Relaxed structures: LiMnF3

In LiMnF3, one Li atom in 8 was replaced by Ni, Cd or Pb. All runs used one cell of 40 atoms, in which the atoms and the lattice relaxed.

LiMnF3 (R-3), spin-polarized, relaxed in r2SCAN (VASP):
{"group": "R-3", "cell": {"a": 5.226, "c": 13.876}, "sites": [["F", "18f", 0.0141, 0.7039, 0.7513], ["Li", "6c", 0, 0, 0.1468], ["Mn", "6c", 0, 0, 0.3563]]}

LiMnF3 (R-3), spin-polarized, relaxed in PBEsol (VASP):
{"group": "R-3", "cell": {"a": 5.217, "c": 13.98}, "sites": [["F", "18f", 0.0115, 0.7021, 0.751], ["Li", "6c", 0, 0, 0.1465], ["Mn", "6c", 0, 0, 0.3558]]}

Ni substituting for Li in LiMnF3 (R-3), 1 in 8, spin-polarized, relaxed in r2SCAN (VASP):
{"group": "R3", "cell": {"a": 10.55, "c": 13.879}, "sites": [["F", "9b", 0.0072, 0.3545, 0.2487], ["F", "9b", 0.0118, 0.8285, 0.5812], ["F", "9b", 0.0124, 0.8484, 0.2515], ["F", "9b", 0.0177, 0.1908, 0.0853], ["F", "9b", 0.0198, 0.68, 0.0846], ["F", "9b", 0.1545, 0.0075, 0.7512], ["F", "9b", 0.1616, 0.4838, 0.0838], ["F", "9b", 0.1735, 0.6845, 0.5841], ["Li", "3a", 0, 0, 0.8553], ["Li", "9b", 0.0013, 0.5003, 0.1445], ["Li", "9b", 0.1678, 0.3399, 0.1867], ["Mn", "3a", 0, 0, 0.3561], ["Mn", "3a", 0, 0, 0.6441], ["Mn", "9b", 0.0037, 0.5048, 0.3556], ["Mn", "9b", 0.1652, 0.3339, 0.9756], ["Ni", "3a", 0, 0, 0.146]]}

Ni substituting for Li in LiMnF3 (R-3), 1 in 8, spin-polarized, relaxed in PBEsol (VASP):
{"group": "R3", "cell": {"a": 10.52, "c": 13.958}, "sites": [["F", "9b", 0.0064, 0.3535, 0.2487], ["F", "9b", 0.0099, 0.8434, 0.251], ["F", "9b", 0.0129, 0.8304, 0.5813], ["F", "9b", 0.0157, 0.1873, 0.086], ["F", "9b", 0.0181, 0.6799, 0.0846], ["F", "9b", 0.1545, 0.0064, 0.7509], ["F", "9b", 0.1635, 0.4848, 0.0825], ["F", "9b", 0.1734, 0.6846, 0.5842], ["Li", "3a", 0, 0, 0.8553], ["Li", "9b", 0.0016, 0.5003, 0.1443], ["Li", "9b", 0.1696, 0.3406, 0.1867], ["Mn", "3a", 0, 0, 0.3515], ["Mn", "3a", 0, 0, 0.645], ["Mn", "9b", 0.0019, 0.4989, 0.6439], ["Mn", "9b", 0.0033, 0.504, 0.3549], ["Ni", "3a", 0, 0, 0.1511]]}

Cd substituting for Li in LiMnF3 (R-3), 1 in 8, spin-polarized, relaxed in r2SCAN (VASP):
{"group": "R3", "cell": {"a": 10.689, "c": 13.87}, "sites": [["Cd", "3a", 0, 0, 0.1139], ["F", "9b", 0.0076, 0.8275, 0.5831], ["F", "9b", 0.008, 0.3617, 0.252], ["F", "9b", 0.0094, 0.8484, 0.249], ["F", "9b", 0.015, 0.2233, 0.0926], ["F", "9b", 0.0241, 0.6822, 0.0835], ["F", "9b", 0.152, 0.0078, 0.7522], ["F", "9b", 0.1656, 0.6788, 0.5853], ["F", "9b", 0.1657, 0.4936, 0.0839], ["Li", "3a", 0, 0, 0.8543], ["Li", "9b", 0.0015, 0.4989, 0.143], ["Li", "9b", 0.1666, 0.3463, 0.1883], ["Mn", "3a", 0, 0, 0.3513], ["Mn", "3a", 0, 0, 0.6444], ["Mn", "9b", 0.009, 0.5127, 0.3559], ["Mn", "9b", 0.1635, 0.3389, 0.9767]]}

Cd substituting for Li in LiMnF3 (R-3), 1 in 8, spin-polarized, relaxed in PBEsol (VASP):
{"group": "R3", "cell": {"a": 10.669, "c": 13.963}, "sites": [["Cd", "3a", 0, 0, 0.115], ["F", "9b", 0.007, 0.3602, 0.2518], ["F", "9b", 0.009, 0.8297, 0.5833], ["F", "9b", 0.0102, 0.8474, 0.2495], ["F", "9b", 0.016, 0.2227, 0.0903], ["F", "9b", 0.0222, 0.6808, 0.0832], ["F", "9b", 0.1518, 0.0062, 0.7526], ["F", "9b", 0.1665, 0.6777, 0.5879], ["F", "9b", 0.1672, 0.4942, 0.0834], ["Li", "3a", 0, 0, 0.8566], ["Li", "9b", 0.0019, 0.4985, 0.1421], ["Li", "9b", 0.1683, 0.3464, 0.1883], ["Mn", "3a", 0, 0, 0.3502], ["Mn", "3a", 0, 0, 0.6466], ["Mn", "9b", 0.0087, 0.5126, 0.355], ["Mn", "9b", 0.1644, 0.3404, 0.9764]]}

Pb substituting for Li in LiMnF3 (R-3), 1 in 8, spin-polarized, relaxed in r2SCAN (VASP):
{"group": "R3", "cell": {"a": 10.781, "c": 13.86}, "sites": [["F", "9b", 0.0039, 0.6497, 0.7538], ["F", "9b", 0.0062, 0.3596, 0.2511], ["F", "9b", 0.0118, 0.224, 0.0943], ["F", "9b", 0.016, 0.8372, 0.5785], ["F", "9b", 0.0222, 0.8254, 0.2582], ["F", "9b", 0.1557, 0.0132, 0.7501], ["F", "9b", 0.1716, 0.6794, 0.5907], ["F", "9b", 0.1722, 0.4943, 0.0782], ["Li", "3a", 0, 0, 0.8612], ["Li", "9b", 0.0098, 0.5046, 0.136], ["Li", "9b", 0.1736, 0.3566, 0.1892], ["Mn", "3a", 0, 0, 0.3345], ["Mn", "3a", 0, 0, 0.6464], ["Mn", "9b", 0.0128, 0.5118, 0.3527], ["Mn", "9b", 0.1628, 0.3359, 0.9774], ["Pb", "3a", 0, 0, 0.1272]]}
